Relaxed structures from a DFT study of Si on Pb's site in Pb2ZrTiO6 (R3m)

They can include metastable forms and reference structures, such as a clean host or a free molecule. Learned potentials proposed many of the starting structures, and made any amorphous part.

A periodic cell (O36Pb11SiTi6Zr6), relaxed in r2SCAN:
60
Lattice="5.7339 -6.621 -4.7477 -2.867 8.2762 -4.7477 5.7339 6.621 4.7477" pbc="T T T"
Si 2.896 1.654 -8.777
O 4.124 2.373 -7.745
Ti 2.862 1.639 -6.084
O 5.755 -1.644 -5.339
O 4.328 0.805 -5.322
O 2.893 3.279 -5.257
O 7.072 5.678 -5.279
O 1.452 5.799 -5.303
O 4.289 5.766 -5.335
Pb 5.807 3.434 -4.819
Zr 5.726 0.029 -3.875
Zr 2.882 4.959 -3.9
Zr 8.62 5.007 -3.949
O 8.65 6.835 -2.973
O 7.373 8.963 -2.953
O 7.183 -0.968 -2.885
O 4.242 -0.944 -2.893
O 7.175 4.078 -2.855
O 1.353 4.151 -2.87
O 4.462 4.152 -2.869
O 2.964 6.725 -2.87
O 4.241 9.119 -2.86
O 5.797 1.745 -2.827
O 1.492 9.019 -2.833
Pb 5.879 -3.145 -2.511
Pb 8.513 1.781 -2.487
Pb 0.072 6.527 -2.454
Pb 2.689 1.583 -2.442
Pb 5.618 6.54 -2.413
Ti 2.903 -1.647 -1.506
Ti 8.671 -1.638 -1.503
Ti -0.007 3.285 -1.502
Ti 5.708 3.295 -1.496
Ti 2.872 8.271 -1.495
O 2.952 0.003 -0.613
O 8.448 -0.008 -0.582
O 1.479 2.561 -0.587
O 9.976 2.576 -0.595
O 5.751 4.977 -0.552
O 4.331 7.453 -0.555
O 4.373 12.295 -0.606
O 4.314 2.51 -0.527
O 7.171 2.501 -0.549
O 1.483 7.409 -0.55
O 7.2 7.426 -0.508
O 2.879 9.913 -0.544
Pb 5.821 -0.02 -0.062
Pb 2.79 4.906 -0.054
Pb 8.582 4.909 -0.05
Pb 5.715 9.969 -0.054
Zr 2.908 1.62 0.846
Zr 8.669 1.61 0.814
Zr 5.689 6.598 0.94
O 8.553 3.364 1.841
O 4.398 10.751 1.848
O 2.772 3.342 1.885
O 4.166 5.693 1.886
O 7.265 5.74 1.872
O 5.8 8.403 1.862
Pb 5.958 3.25 2.232

A periodic cell (O36Pb11SiTi6Zr6, charge +2), relaxed in r2SCAN:
60
Lattice="5.7339 -6.621 -4.7477 -2.867 8.2762 -4.7477 5.7339 6.621 4.7477" pbc="T T T"
Si 3.23 2.137 -8.56
O 1.854 2.604 -7.777
O 4.346 2.342 -7.333
Ti 2.88 1.646 -5.961
O 7.044 5.557 -5.378
O 4.201 0.536 -5.329
O 4.24 5.683 -5.313
O 1.333 5.55 -5.219
O 5.853 -1.885 -5.085
O 2.934 3.049 -4.867
Pb 5.702 3.534 -4.88
Zr 8.571 5.118 -4.072
Zr 5.693 0.038 -3.887
Zr 2.807 4.966 -3.862
O 8.79 7.143 -3.696
O 5.737 1.802 -2.91
O -1.221 4.414 -2.867
O 2.885 6.744 -2.892
O 7.175 -0.828 -2.763
O 7.302 4.141 -2.771
O 4.542 4.296 -2.827
O 4.296 -0.933 -2.713
Pb 8.345 1.883 -2.673
O 1.556 9.137 -2.742
O 4.386 9.054 -2.718
Pb 5.837 -3.008 -2.643
Pb 0.105 6.783 -2.609
Pb 2.527 1.696 -2.548
Pb 5.524 6.631 -2.539
O 1.618 3.97 -2.449
Ti -0.224 3.426 -1.68
Ti 8.633 -1.617 -1.561
Ti 2.917 -1.615 -1.492
Ti 5.652 3.346 -1.527
Ti 2.876 8.326 -1.498
O 9.821 2.588 -0.765
O 4.355 12.145 -0.746
O 4.142 2.543 -0.629
O 4.277 7.307 -0.573
O 1.448 7.383 -0.561
O 7.155 7.352 -0.638
O 7.036 2.33 -0.546
O 8.481 -0.161 -0.418
O 5.812 4.857 -0.411
Pb 5.54 10.066 -0.429
O 3.016 -0.246 -0.29
O 2.99 9.811 -0.345
Pb 5.922 -0.034 -0.193
O 0.969 1.51 -0.164
Pb 2.705 5.049 -0.212
Pb 8.477 4.931 -0.112
Zr 8.644 1.653 0.711
Zr 3.021 1.67 0.843
Zr 5.64 6.658 0.917
O 2.648 3.396 1.761
O 8.565 3.362 1.77
O 5.79 8.469 1.819
O 7.239 5.77 1.935
Pb 5.935 3.506 2.038
O 4.23 5.694 1.979

A periodic cell (O36Pb11SiTi6Zr6, charge +1, atomic moments summing to 0.5 μB), relaxed in r2SCAN:
60
Lattice="5.7339 -6.621 -4.7477 -2.867 8.2762 -4.7477 5.7339 6.621 4.7477" pbc="T T T"
Si 2.91 1.669 -8.614
O 4.133 2.389 -7.775
Ti 2.864 1.635 -6.007
O 5.759 -1.658 -5.322
O 4.314 0.797 -5.307
O 7.1 5.709 -5.283
O 1.443 5.807 -5.292
O 4.29 5.777 -5.324
O 2.882 3.274 -5.242
Pb 5.81 3.43 -4.816
Zr 8.624 4.951 -3.96
Zr 5.734 0.035 -3.872
Zr 2.881 4.958 -3.904
O 8.653 6.849 -3.041
O 7.38 8.971 -3.031
O 7.186 -0.962 -2.876
O 4.251 -0.938 -2.881
O 7.161 4.097 -2.852
O 1.347 4.166 -2.857
O 4.462 4.164 -2.865
O 2.946 6.717 -2.865
O 4.237 9.102 -2.856
O 5.806 1.761 -2.845
O 1.498 9.015 -2.836
Pb 5.876 -3.09 -2.532
Pb 8.539 1.742 -2.487
Pb 0.14 6.489 -2.469
Pb 2.669 1.554 -2.445
Pb 5.588 6.516 -2.447
Ti 2.895 -1.648 -1.502
Ti 8.672 -1.641 -1.501
Ti -0.006 3.274 -1.49
Ti 5.715 3.304 -1.515
Ti 2.873 8.268 -1.509
O 2.907 0.002 -0.604
O 8.48 -0.005 -0.587
O 1.466 2.526 -0.581
O 7.179 2.5 -0.559
O 9.997 2.534 -0.587
O 5.751 4.972 -0.556
O 1.479 7.399 -0.559
O 4.324 7.449 -0.56
O 4.351 12.323 -0.605
O 4.324 2.502 -0.538
O 7.19 7.421 -0.517
O 2.872 9.913 -0.544
Pb 5.821 -0.044 -0.075
Pb 2.784 4.922 -0.061
Pb 8.589 4.919 -0.04
Pb 5.715 9.957 -0.037
Zr 8.603 1.644 0.795
Zr 2.959 1.651 0.823
Zr 5.681 6.591 0.917
O 8.552 3.374 1.849
O 2.781 3.348 1.889
O 4.173 5.704 1.896
O 7.26 5.746 1.87
O 5.807 8.393 1.859
O 4.394 10.736 1.86
Pb 5.927 3.293 2.233

A periodic cell (O36Pb11SiTi6Zr6), relaxed in r2SCAN:
60
Lattice="5.7339 -6.621 -4.7477 -2.867 8.2762 -4.7477 5.7339 6.621 4.7477" pbc="T T T"
O 4.227 2.455 -7.675
Ti 2.862 1.664 -6.236
O 4.377 0.882 -5.357
O 2.892 3.323 -5.367
O 1.362 5.637 -5.253
O 4.275 5.813 -5.329
O 7.148 5.772 -5.314
O 5.807 -1.685 -5.228
Pb 0.023 3.589 -5.04
Pb 5.786 3.318 -4.812
Zr 5.574 0.022 -3.874
Zr 2.945 4.958 -3.904
Zr 8.622 4.978 -3.9
O 7.248 -0.77 -2.902
O 5.89 1.771 -2.856
O 7.171 4.095 -2.857
O 2.818 6.68 -2.881
O 8.671 6.718 -2.902
O 4.176 9.029 -2.89
O 7.231 8.988 -2.856
O 4.27 -0.999 -2.754
O 0.298 1.689 -2.776
O 1.529 3.841 -2.835
O 4.503 4.178 -2.846
O 1.428 8.991 -2.827
Pb -0.003 6.906 -2.575
Pb 5.741 -3.284 -2.473
Pb 8.344 1.58 -2.543
Pb 5.791 6.606 -2.452
Si 1.998 2.147 -2.439
Ti 8.62 -1.667 -1.543
Ti 2.877 -1.575 -1.538
Ti 5.672 3.293 -1.519
Ti -0.164 3.424 -1.49
Ti 2.87 8.276 -1.49
O 1.54 2.442 -0.732
O 8.563 -0.019 -0.596
O 7.256 2.536 -0.583
O 4.315 7.398 -0.566
O 7.214 7.379 -0.589
O 4.34 12.268 -0.591
O 10.129 2.461 -0.485
O 5.875 4.961 -0.546
O 1.48 7.423 -0.512
O 2.858 9.886 -0.545
O 2.846 -0.163 -0.378
O 4.487 2.478 -0.39
Pb 8.382 4.862 -0.116
Pb 2.72 5.111 -0.09
Pb 0.032 0.041 -0.046
Pb 5.708 -0.001 -0.044
Zr 8.602 1.6 0.831
Zr 2.898 1.726 0.782
Zr 5.724 6.622 0.846
O 2.735 3.436 1.844
O 8.563 3.307 1.891
O 7.19 5.582 1.9
O 4.233 5.727 1.87
O 4.473 10.688 1.87
Pb 5.826 3.374 2.245

A periodic cell (O36Pb11SiTi6Zr6, charge +2), relaxed in r2SCAN:
60
Lattice="5.7339 -6.621 -4.7477 -2.867 8.2762 -4.7477 5.7339 6.621 4.7477" pbc="T T T"
O 4.16 2.374 -7.621
Ti 2.884 1.651 -6.254
O 2.584 3.416 -5.474
O 5.7 -1.633 -5.354
O 7.236 5.96 -5.261
O 4.187 0.845 -5.195
O -1.329 5.921 -5.152
O 1.498 6.109 -5.176
O 4.506 -4.136 -5.109
Pb 3.153 -1.547 -5.114
O 4.388 5.771 -5.078
Pb 5.957 3.186 -4.916
Zr 2.78 4.86 -3.923
Zr 8.678 4.993 -3.944
Zr 5.749 0.063 -3.824
O 4.309 -1.117 -2.955
O 1.022 4.242 -3.05
O 6.861 4.192 -2.957
O 1.446 8.864 -2.991
O 7.188 8.903 -2.94
O 7.227 -0.968 -2.801
O 3.559 3.225 -2.801
O 4.206 9.01 -2.802
O 5.824 1.709 -2.659
O 8.486 6.603 -2.698
Pb 5.586 -3.258 -2.636
Pb 8.871 1.569 -2.626
O 2.832 6.506 -2.645
Pb 5.924 6.62 -2.583
O 3.025 -3.403 -2.545
Pb 0.182 6.543 -2.532
Ti 2.869 -1.739 -1.692
Si 3.198 2.224 -1.573
Ti -0.014 3.34 -1.61
Ti 2.94 8.23 -1.565
Ti 8.506 -1.674 -1.46
Ti 5.98 3.324 -1.491
O 3.136 0.613 -1.134
O 1.778 2.692 -0.799
O 5.617 5.046 -0.677
O 8.649 0.047 -0.596
O 7.064 7.561 -0.551
O 2.659 9.971 -0.595
O 7.308 2.724 -0.458
O 1.354 7.532 -0.498
O 4.353 2.668 -0.438
O 4.159 7.501 -0.381
Pb 5.835 9.789 -0.279
Pb 5.593 -0.102 -0.229
Pb 11.285 -0.039 -0.178
Pb 3.005 5.181 -0.116
Zr 8.577 1.61 0.858
Zr 5.87 6.594 0.866
Zr 2.809 1.639 1.028
O 7.242 5.538 1.88
O 4.265 5.704 1.865
O 5.63 8.315 1.966
O 2.971 3.278 2.105
O 4.126 10.586 2.079
Pb 5.564 3.428 2.231

A periodic cell (O36Pb11SiTi6Zr6, charge -2), relaxed in r2SCAN:
60
Lattice="5.7339 -6.621 -4.7477 -2.867 8.2762 -4.7477 5.7339 6.621 4.7477" pbc="T T T"
O 4.272 2.329 -7.737
Ti 3.032 1.681 -6.435
O 3.106 3.361 -5.53
O 4.482 0.973 -5.334
O 1.42 5.738 -5.22
O 4.342 5.775 -5.236
O 7.184 5.838 -5.217
O 5.375 -1.73 -5.086
O 1.679 1.073 -4.912
Pb 5.687 3.399 -4.917
Pb 2.863 8.023 -4.794
Zr 8.648 5.006 -3.864
Zr 5.616 0.061 -3.84
Zr 2.717 4.643 -3.842
Si 1.873 2.102 -3.556
O 3.051 -3.255 -2.912
O 7.203 -1.022 -2.918
O 3.013 6.624 -2.885
O 1.423 8.87 -2.861
O 4.141 9.035 -2.905
O 7.289 8.954 -2.915
O 0.432 1.64 -2.755
O 5.882 1.746 -2.77
O 7.221 4.025 -2.841
O 4.539 4.198 -2.833
O 4.248 -0.849 -2.706
Pb 5.46 6.442 -2.668
O 8.655 6.58 -2.64
Pb 0.093 6.769 -2.568
Pb 5.689 -3.169 -2.527
Pb 8.525 1.826 -2.497
O 1.362 4.528 -2.262
Ti 2.819 -1.54 -1.565
Ti 8.564 -1.675 -1.507
Ti 5.72 3.264 -1.537
Ti 2.858 8.256 -1.524
Ti -0.029 3.453 -1.419
O 8.474 -0.034 -0.564
O 10.087 2.265 -0.623
O 5.879 5.052 -0.599
O 1.513 7.226 -0.557
O 2.724 9.868 -0.591
O 2.793 -0.045 -0.508
O 7.298 2.611 -0.542
O 4.33 7.462 -0.531
O 4.366 12.33 -0.51
O 4.48 2.562 -0.374
Pb 5.739 10.177 -0.402
Pb -0.007 0.199 -0.258
O 1.347 2.648 -0.296
Pb 2.68 5.035 -0.224
Pb 8.464 4.869 -0.114
Zr 2.902 1.704 0.7
Zr 5.654 6.531 0.82
Zr 8.588 1.59 0.876
O 4.431 10.529 1.844
O 7.185 5.551 1.895
O 4.275 5.766 1.987
O 3.021 3.265 2.052
Pb 5.591 3.288 2.293

A periodic cell (O36Pb11SiTi6Zr6, charge -1, atomic moments summing to 0.6 μB), relaxed in r2SCAN:
60
Lattice="5.7339 -6.621 -4.7477 -2.867 8.2762 -4.7477 5.7339 6.621 4.7477" pbc="T T T"
O 4.282 2.332 -7.722
Ti 3.006 1.693 -6.43
O 3.085 3.371 -5.501
O 4.492 0.995 -5.321
O 1.454 5.747 -5.204
O 4.356 5.761 -5.222
O 7.195 5.818 -5.238
O 5.462 -1.701 -5.119
Pb 5.663 3.442 -4.982
O 1.717 1.04 -4.895
Pb 2.853 8.048 -4.795
Zr 2.751 4.695 -3.863
Zr 8.599 5.037 -3.865
Zr 5.607 0.07 -3.845
Si 1.975 1.958 -3.483
O 7.21 -1.012 -2.899
O 4.523 4.185 -2.851
O 3.034 6.628 -2.88
O 7.291 8.961 -2.894
O 0.442 1.669 -2.796
O 7.22 4.007 -2.839
O 1.455 8.887 -2.842
O 4.214 9.042 -2.841
O 4.249 -0.894 -2.718
O 5.88 1.723 -2.729
Pb 5.458 6.483 -2.663
O 8.662 6.579 -2.609
Pb 0.058 6.783 -2.56
Pb 5.614 -3.194 -2.537
Pb 8.498 1.867 -2.537
O 1.326 4.464 -2.405
Ti 2.832 -1.553 -1.559
Ti 5.706 3.255 -1.551
Ti 8.53 -1.66 -1.522
Ti -0.026 3.458 -1.453
Ti 2.847 8.273 -1.529
O 8.482 -0.048 -0.553
O 10.094 2.29 -0.615
O 5.896 5.056 -0.605
O 2.833 9.86 -0.559
O 2.816 -0.08 -0.479
O 7.29 2.622 -0.527
O 1.536 7.249 -0.532
O 4.365 7.471 -0.534
O 4.386 12.269 -0.507
O 4.471 2.567 -0.376
Pb 5.559 10.172 -0.382
Pb 0.021 0.268 -0.256
O 1.347 2.605 -0.34
Pb 2.637 5.049 -0.192
Pb 8.421 4.88 -0.143
Zr 2.899 1.718 0.704
Zr 8.592 1.597 0.84
Zr 5.64 6.534 0.801
O 4.4 10.52 1.839
O 8.773 3.296 1.939
O 7.184 5.541 1.907
O 2.997 3.262 2.045
O 4.269 5.722 1.952
Pb 5.574 3.368 2.261

A periodic cell (O36Pb11SiTi6Zr6, charge +1, atomic moments summing to 0.5 μB), relaxed in r2SCAN:
60
Lattice="5.7339 -6.621 -4.7477 -2.867 8.2762 -4.7477 5.7339 6.621 4.7477" pbc="T T T"
O 4.226 2.452 -7.671
Ti 2.867 1.665 -6.232
O 2.89 3.317 -5.354
O 4.369 0.876 -5.342
O 4.279 5.811 -5.338
O 7.149 5.771 -5.311
O 5.801 -1.669 -5.238
Pb 0.016 3.613 -5.152
O 1.365 5.649 -5.25
Pb 5.804 3.308 -4.824
Zr 5.599 0.026 -3.87
Zr 2.98 4.987 -3.928
Zr 8.607 4.965 -3.906
O 7.258 -0.772 -2.897
O 5.876 1.767 -2.854
O 4.484 4.142 -2.857
O 2.816 6.673 -2.868
O 8.656 6.706 -2.892
O 4.183 9.019 -2.878
O 4.264 -0.974 -2.769
O 0.355 1.661 -2.774
O 1.584 3.81 -2.826
O 7.16 4.102 -2.849
O 1.443 8.999 -2.819
O 7.22 8.983 -2.846
Pb 8.331 1.562 -2.553
Pb 0.014 6.913 -2.574
Pb 5.745 -3.3 -2.479
Pb 5.822 6.615 -2.48
Si 1.853 2.239 -2.358
Ti 8.637 -1.665 -1.55
Ti 2.884 -1.561 -1.544
Ti 5.666 3.278 -1.532
Ti -0.248 3.469 -1.47
Ti 2.884 8.266 -1.487
O 1.558 2.441 -0.74
O 8.568 -0.023 -0.59
O 7.236 2.516 -0.58
O 4.321 7.401 -0.554
O 7.235 7.371 -0.567
O 2.873 9.895 -0.554
O 4.332 12.289 -0.587
O 10.105 2.477 -0.477
O 5.858 4.958 -0.547
O 1.477 7.427 -0.519
O 2.842 -0.127 -0.417
O 4.44 2.465 -0.445
Pb 5.718 0.008 -0.052
Pb 8.37 4.867 -0.102
Pb 2.746 5.125 -0.074
Pb 0.034 -0.013 -0.016
Zr 8.587 1.595 0.834
Zr 2.929 1.703 0.817
Zr 5.726 6.579 0.815
O 2.746 3.432 1.846
O 8.566 3.285 1.933
O 7.212 5.6 1.888
O 4.244 5.731 1.883
O 4.468 10.698 1.873
Pb 5.839 3.363 2.241

A periodic cell (O36Pb11SiTi6Zr6, charge +2), relaxed in r2SCAN:
60
Lattice="5.7339 -6.621 -4.7477 -2.867 8.2762 -4.7477 5.7339 6.621 4.7477" pbc="T T T"
Si 3.064 1.176 -8.518
O 4.218 2.065 -7.767
Ti 2.794 1.581 -5.916
O 2.808 3.351 -5.411
O 4.024 5.912 -5.364
O 5.572 -1.621 -5.328
O 6.74 5.654 -5.074
Pb 3.041 -1.756 -5.017
Pb 5.644 3.478 -4.965
O 1.002 5.748 -5.023
O 4.07 0.834 -4.93
Zr 8.451 4.928 -3.979
Zr 2.768 4.971 -3.978
Zr 5.822 0.048 -3.943
O 7.5 8.763 -3.577
O 7.182 -1.021 -2.957
O 4.37 4.123 -2.975
O 1.608 9.186 -2.877
O 4.335 -1.102 -2.807
O 7.128 3.961 -2.779
O 1.35 4.053 -2.752
O 2.787 6.661 -2.763
O 4.355 8.929 -2.847
Pb 5.937 -3.201 -2.715
Pb 0.092 6.31 -2.688
O 5.572 1.615 -2.614
Pb 8.748 1.601 -2.596
O 8.432 6.685 -2.563
Pb 3.026 1.739 -2.488
Pb 5.53 6.565 -2.463
Ti 2.98 -1.539 -1.669
Ti 8.575 -1.653 -1.551
Ti 2.837 8.235 -1.552
Ti 0.038 3.24 -1.517
Ti 5.762 3.298 -1.525
O 3.06 0.097 -0.694
O 8.368 0.051 -0.728
O 9.793 2.693 -0.654
O 5.635 5.011 -0.572
O 3.007 10.08 -0.634
O 4.14 2.702 -0.508
O 4.174 7.444 -0.469
O 1.379 7.637 -0.482
O 6.974 7.618 -0.453
O 1.278 2.505 -0.414
O 6.963 2.504 -0.318
Pb 5.866 -0.001 -0.232
Pb 2.979 4.91 -0.191
Pb 5.594 9.89 -0.16
O 3.558 13.385 -0.16
Zr 2.904 1.582 0.808
Zr 8.661 1.608 0.78
Zr 5.742 6.55 0.968
O 4.39 10.935 1.715
O 4.169 5.609 1.916
O 7.289 5.7 1.884
Pb 5.897 3.103 1.965
O 2.647 3.219 2.033
O 5.502 8.355 1.955
O 8.46 3.224 2.07

A periodic cell (O36Pb11SiTi6Zr6, charge +1, atomic moments summing to 0.5 μB), relaxed in r2SCAN:
60
Lattice="5.7339 -6.621 -4.7477 -2.867 8.2762 -4.7477 5.7339 6.621 4.7477" pbc="T T T"
O 4.189 2.111 -8.073
Ti 2.764 1.612 -6.266
O 5.76 -1.539 -5.35
O 3.113 3.417 -5.395
O 4.481 1.07 -5.324
O 4.185 6.03 -5.274
O 1.304 5.941 -5.175
O 7.001 5.853 -5.114
O 1.616 0.963 -5.001
Pb 5.543 3.351 -4.965
O -1.58 6.406 -4.948
Si -1.769 8.045 -4.818
Zr 2.794 5.025 -3.968
Zr 5.674 0.096 -3.905
Zr 8.508 5.033 -3.909
O 7.154 -0.96 -2.937
O 4.474 4.188 -2.903
O 4.202 9.13 -2.94
O 4.208 -0.874 -2.826
O 1.476 4.064 -2.801
O 1.461 9.087 -2.76
O 5.832 1.741 -2.702
Pb 2.592 1.82 -2.652
O 7.262 4.03 -2.707
O 2.979 6.719 -2.747
O 7.196 9.009 -2.678
Pb 5.955 -3.147 -2.564
Pb 8.456 1.759 -2.507
Pb -0.118 6.51 -2.514
O 8.616 6.529 -2.457
Pb 5.51 6.59 -2.524
Ti 2.969 -1.673 -1.731
Ti 8.674 -1.598 -1.487
Ti -0.028 3.334 -1.479
Ti 5.699 3.349 -1.538
Ti 2.838 8.335 -1.516
O 2.586 0.198 -0.721
O 8.441 0.116 -0.611
O 5.819 5.107 -0.611
O 3.067 10.079 -0.597
O 9.977 2.658 -0.507
Pb 8.358 4.967 -0.452
O 4.414 7.611 -0.524
O 4.319 2.639 -0.442
O 1.425 2.719 -0.423
O 7.119 2.653 -0.381
O 1.608 7.516 -0.385
Pb 5.949 -0.001 -0.15
Pb 2.643 5.113 -0.21
Pb 5.599 9.824 -0.13
Zr 2.978 1.797 0.841
Zr 8.771 1.61 0.851
Zr 5.669 6.593 0.951
O 4.464 10.802 1.82
O 7.163 5.622 1.907
O 4.125 5.689 1.881
Pb 5.982 3.151 1.986
O 5.821 8.376 1.983
O 2.66 3.258 2.152
O 8.447 3.29 2.16

A periodic cell (O36Pb11SiTi6Zr6, charge +1, atomic moments summing to 0.5 μB), relaxed in r2SCAN:
60
Lattice="5.7339 -6.621 -4.7477 -2.867 8.2762 -4.7477 5.7339 6.621 4.7477" pbc="T T T"
O 1.817 2.64 -8.007
O 4.263 2.199 -7.794
Ti 2.845 1.565 -6.167
O 2.957 3.34 -5.403
O 5.754 -1.694 -5.29
O 7.057 5.648 -5.283
O 4.233 5.898 -5.274
O 4.212 0.797 -5.245
O 1.339 5.77 -5.222
Pb 5.753 3.384 -4.827
Pb 2.978 8.091 -4.836
Si 5.99 -5.886 -4.247
Zr 5.758 -0.008 -3.893
Zr 2.805 4.858 -3.883
Zr 8.55 5.13 -3.869
O 4.207 -0.899 -2.869
O 4.455 4.194 -2.906
O -1.294 4.277 -2.88
O 2.768 6.661 -2.869
O 7.238 -0.85 -2.839
O 5.542 1.719 -2.816
O 7.16 3.951 -2.841
O 4.371 8.915 -2.782
O 1.589 9.128 -2.801
O 1.417 3.949 -2.712
O 8.394 6.693 -2.682
Pb 8.554 1.76 -2.565
Pb 5.85 -3.144 -2.46
Pb 3.053 1.5 -2.527
Pb 0.117 6.545 -2.507
Pb 5.571 6.58 -2.486
Ti -0.151 3.325 -1.576
Ti 2.855 -1.634 -1.479
Ti 8.622 -1.601 -1.492
Ti 5.731 3.341 -1.512
Ti 2.873 8.306 -1.476
O 9.749 2.692 -0.69
O 3.015 0.04 -0.601
O 8.545 0.008 -0.584
O 4.107 2.657 -0.604
O 5.76 4.974 -0.562
O 6.997 2.421 -0.479
O 4.21 7.291 -0.541
O 1.388 7.497 -0.545
O 7.066 7.628 -0.504
O 3.017 9.863 -0.458
O 4.268 12.438 -0.546
O 0.903 2.073 -0.272
Pb 8.606 4.948 -0.06
Pb 2.919 5.002 -0.082
Pb 5.552 9.975 -0.125
Zr 8.531 1.685 0.796
Zr 3.042 1.659 0.863
Zr 5.715 6.666 0.914
O 2.659 3.331 1.9
O 8.514 3.377 1.906
O 4.239 5.584 1.879
O 7.21 5.759 1.906
O 5.457 8.426 1.853
Pb 5.81 3.523 2.284

A periodic cell (O78Pb25SiTi13Zr13), relaxed in r2SCAN:
130
Lattice="11.4679 -3.3105 4.7477 8.6009 1.6552 -9.4954 2.867 8.2762 9.4954" pbc="T T T"
Si 8.604 1.654 -8.802
O 9.842 2.377 -7.742
Ti 8.601 1.647 -6.102
O 7.172 0.818 -5.301
O 10.04 0.818 -5.303
O 12.901 0.811 -5.317
O 15.762 0.834 -5.303
O 8.607 3.303 -5.303
Pb 11.506 3.333 -4.761
Zr 11.494 -0.012 -3.852
Zr 17.22 -0.019 -3.904
Zr 8.6 4.968 -3.857
O 18.825 -0.947 -2.987
O 15.719 -0.875 -2.857
O 5.727 1.748 -2.86
O 17.212 1.713 -2.866
O 11.487 1.759 -2.88
O 7.067 4.091 -2.875
O 10.116 4.09 -2.858
O 12.806 4.122 -2.873
O 13.004 -0.884 -2.846
Pb 14.374 1.632 -2.432
Pb 8.587 1.665 -2.41
Pb 11.527 6.615 -2.436
Ti 14.324 -1.656 -1.482
Ti 5.717 3.307 -1.496
Ti 11.472 3.302 -1.498
Ti 17.201 3.303 -1.501
O 2.975 0.006 -0.594
O 8.597 0.004 -0.567
O 14.35 -0.005 -0.554
O 7.166 2.477 -0.578
O 10.04 2.47 -0.573
O 12.917 2.482 -0.587
O 15.785 2.455 -0.567
O 18.644 2.478 -0.576
O 17.205 4.959 -0.581
O 9.969 7.341 -0.583
O 12.955 7.341 -0.595
O 4.305 2.496 -0.531
O 11.479 4.952 -0.545
Pb 5.711 -0.001 -0.041
Pb 11.453 0.025 -0.029
Pb 17.15 0.018 -0.011
Pb 8.606 5.02 -0.049
Pb 14.312 5.014 -0.047
Zr 2.861 1.642 0.844
Zr 11.463 6.634 0.84
Zr 8.586 1.675 0.884
Zr 14.328 1.683 0.887
Zr 17.202 6.616 0.865
O 11.482 8.494 1.754
O 11.51 -1.526 1.871
O 4.352 0.767 1.886
O 7.072 0.786 1.888
O 10.111 0.782 1.856
O 12.789 0.832 1.859
O 15.834 0.773 1.888
O 2.843 3.367 1.895
O 8.614 3.425 1.882
O 14.302 3.438 1.878
O 20.009 3.406 1.87
O 18.689 5.715 1.861
O 7.265 5.78 1.867
O 9.963 5.78 1.886
O 12.965 5.795 1.891
O 15.655 5.787 1.876
Pb 14.248 -1.671 2.311
Pb 8.584 -1.633 2.318
Pb 5.712 3.3 2.314
Pb 11.477 3.314 2.303
Pb 17.263 3.326 2.31
Pb 8.475 8.2 2.305
Pb 14.412 8.196 2.315
Ti 8.607 4.959 3.246
Ti 5.722 -0.002 3.25
Ti 11.458 -0.006 3.253
Ti 14.335 4.961 3.255
Ti 20.095 4.975 3.256
O 9.968 -0.726 4.158
O 12.961 -0.715 4.161
O 5.7 1.654 4.174
O 11.454 1.678 4.162
O 17.201 1.656 4.179
O 4.291 4.126 4.18
O 7.154 4.138 4.157
O 12.89 4.149 4.184
O 15.763 4.147 4.18
O 18.611 4.134 4.172
O 10.033 4.159 4.196
O 8.591 6.624 4.174
O 14.328 6.626 4.186
O 19.936 6.625 4.16
Pb 8.642 1.606 4.7
Pb 14.307 1.607 4.703
Pb 5.735 6.609 4.714
Pb 11.476 6.591 4.736
Pb 17.266 6.591 4.704
Zr 5.762 3.301 5.625
Zr 11.47 3.318 5.623
Zr 17.173 3.295 5.616
Zr 8.593 8.27 5.639
O 7.258 2.402 6.626
O 9.97 2.386 6.614
O 12.963 2.387 6.626
O 15.67 2.412 6.636
O 5.743 5.054 6.604
O 11.484 5.058 6.64
O 17.24 5.054 6.63
O 4.415 7.393 6.61
O 7.102 7.352 6.613
O 10.125 7.389 6.626
O 12.833 7.387 6.637
Pb 11.495 0.122 7.054
Pb 8.592 4.995 7.059
Pb 14.333 4.986 7.107
Ti 14.342 1.663 8.01
Ti 5.725 6.635 8.002
Ti 11.477 6.628 8.011
O 12.892 0.831 8.936
O 14.332 3.313 8.943
O 7.179 5.785 8.907
O 10.038 5.792 8.927
O 15.769 5.781 8.941
O 18.635 5.782 8.936
O 12.911 5.799 8.953
Pb 11.448 3.307 9.464
Zr 14.321 4.964 10.437
O 12.779 4.073 11.369
O 8.594 6.717 11.372
